Relaxed structures: HfZrO4

The crystal structure of HfZrO4 was changed from Pc to I41/a, P21/c or Cmmm. The composition was held, and the atoms and the lattice relaxed within each structure's symmetry.

HfZrO4 (Pc), relaxed in PBEsol (VASP):
{"group": "Pc", "cell": {"a": 5.048, "b": 5.026, "c": 5.231, "beta": 90.19}, "sites": [["Hf", "2a", 0.7424, 0.2685, 0.9657], ["O", "2a", 0.3819, 0.0745, 0.8712], ["O", "2a", 0.4925, 0.4603, 0.2319], ["O", "2a", 0.8789, 0.0676, 0.6365], ["O", "2a", 0.9883, 0.4611, 0.2645], ["Zr", "2a", 0.242, 0.2665, 0.5301]]}

HfZrO4 (Pc), relaxed in rev-vdW-DF2 (CP2K):
{"group": "Pc", "cell": {"a": 5.065, "b": 5.041, "c": 5.253, "beta": 90.11}, "sites": [["Hf", "2a", 0.7423, 0.2674, 0.9659], ["O", "2a", 0.3806, 0.0764, 0.8725], ["O", "2a", 0.4948, 0.4602, 0.2307], ["O", "2a", 0.8767, 0.0666, 0.6367], ["O", "2a", 0.9893, 0.4624, 0.2653], ["Zr", "2a", 0.2423, 0.2662, 0.529]]}

HfZrO4 (I41/a), relaxed in rev-vdW-DF2 (CP2K):
{"group": "I4_1/a", "origin": 2, "cell": {"a": 5.067, "c": 10.395}, "sites": [["Hf", "4b", 0, 0.25, 0.625], ["O", "16f", 0.2432, 0.0008, 0.7241], ["Zr", "4a", 0, 0.25, 0.125]]}

HfZrO4 (P21/c), relaxed in rev-vdW-DF2 (CP2K):
{"group": "P2_1/c", "cell": {"a": 5.817, "b": 4.837, "c": 5.818, "beta": 112.32}, "sites": [["Hf", "2a", 0, 0, 0], ["O", "4e", 0.1497, 0.6975, 0.8431], ["O", "4e", 0.3441, 0.1908, 0.1492], ["Zr", "2d", 0.5, 0, 0.5]]}

HfZrO4 (Cmmm), relaxed in rev-vdW-DF2 (CP2K):
{"group": "Cmmm", "cell": {"a": 6.833, "b": 6.844, "c": 3.239}, "sites": [["Hf", "2b", 0, 0.5, 0], ["O", "4g", 0.1966, 0, 0], ["O", "4j", 0, 0.3083, 0.5], ["Zr", "2d", 0, 0, 0.5]]}
